Ag2CuBi (Pmm2)

Ag2CuBi was derived from Ag2CuSn (Pmm2; itself made from Ag3Sn by substitution) by replacing Sn by Bi.

The geometry is from PBE (VASP, 500 eV cutoff) under symmetry constraints. Values from the machine-learned potential SevenNet-l3i5 follow a separate relaxation.

Computing times, on virtual CPUs of a shared server
Method | k-points | One run
PBE (VASP) | 8×6×7 | 4.3 min on 2 CPUs
r2SCAN (VASP) | 8×6×7 | 4.4 min on 8 CPUs
SevenNet-l3i5 | n/a | 1.2 s on 1 CPU
One run is the wall time to compute the 8-atom cell from scratch, at fixed geometry with those k-points, plus any analysis of its bands, orbitals and charges, which differs between methods.

The density of states is a broadened average over interpolated bands, and can be 20% or more from the value at the Fermi level itself.

data_Ag2CuBi
_symmetry_space_group_name_H-M 'Pmm2'
_symmetry_Int_Tables_number 25
_cell_length_a 4.613
_cell_length_b 6.043
_cell_length_c 5.698
_cell_angle_alpha 90
_cell_angle_beta 90
_cell_angle_gamma 90
loop_
_atom_site_label
_atom_site_fract_x
_atom_site_fract_y
_atom_site_fract_z
Cu1 0.5 0.268 0.1398
Ag1 0.5 0 0.7438
Ag2 0 0.5 0.2806
Ag3 0 0.2505 0.8628
Bi1 0 0 0.3415
Bi2 0.5 0.5 0.629

At 0 K, SevenNet-l3i5 finds almost no stiffness against one strain. In PBE it is unstable against its elements.

Property | PBE | SevenNet-l3i5
Formation energy (eV/atom) | 0.128 | 0.119
Volume per atom (Å³) | 19.86 | 19.81
Density of states at E_F (states/eV per atom) | 0.38 | n/a

It has no band gap in PBE.